Computed properties of V3Zn2 (I4/mmm)

The starting structure is a calculated one from the Alexandria database (agm003287802).

How was it computed?
We optimised the atoms and lattice with plane-wave r2SCAN in VASP, keeping the symmetry. We then ran BLYP (VASP) on the result. For comparison we relaxed it with PBEsol (Quantum ESPRESSO) and the machine-learned potential PET-MAD-S 1.6.

Computing times, on virtual CPUs of a shared Intel Xeon server
Method | k-points | One run
r2SCAN (VASP) | 15×15×15 | not given
PBEsol (Quantum ESPRESSO) | 15×15×15 | 2.5 min on 8 CPUs
BLYP (VASP) | 15×15×15 | not given
PET-MAD-S 1.6 | n/a | under 1 s on 1 CPU
PBEsol+DMFT (w2dynamics) | 14×14×14 | not given
One run is the wall time to compute the 5-atom cell from scratch, at fixed geometry with those k-points, plus any analysis of its bands, orbitals and charges, which differs between methods. DMFT's k-points and times are for primitive cells, which can have fewer atoms, and one run covers its bands and all the iterations of its loop.

A machine-learned potential finds that this structure, once disturbed, distorts and gains at least 6 meV per atom. The density of states is a broadened average over interpolated bands, and can be 20% or more from the value at the Fermi level itself.

Where are the atoms?
The crystal is tetragonal, I4/mmm (No. 139), with a = 2.531 Å, c = 20.868 Å. Its sites are V 2a (0, 0, 0), 4e (0, 0, 0.1996); Zn 4e (0, 0, 0.4012).

What does the calculation predict?
Method | Formation energy (eV/atom) | Volume per atom (Å³) | Density of states at E_F (states/eV per atom) | Highest phonon at Γ (cm⁻¹)
r2SCAN | −0.046 | 13.37 | 0.64 | n/a
PBEsol | −0.017 | 13.03 | 0.74 | n/a
PET-MAD-S 1.6 | −0.066 | 13.31 | n/a | 276
BLYP | n/a | n/a | 0.81 | n/a

It has no band gap in r2SCAN, and the states at the Fermi level are mainly V d. Dynamical mean-field theory (PBEsol+DMFT in w2dynamics; U = 4.9 eV and J = 0.64 eV on V d) describes the paramagnet at 600 K. Such results depend on U and J. The paramagnet is a Fermi liquid. It has a mass enhancement of 1.4 and no large unscreened d moment.

What is known of its stability?
At 0 K, N12 in the program VASP finds almost no stiffness against one strain.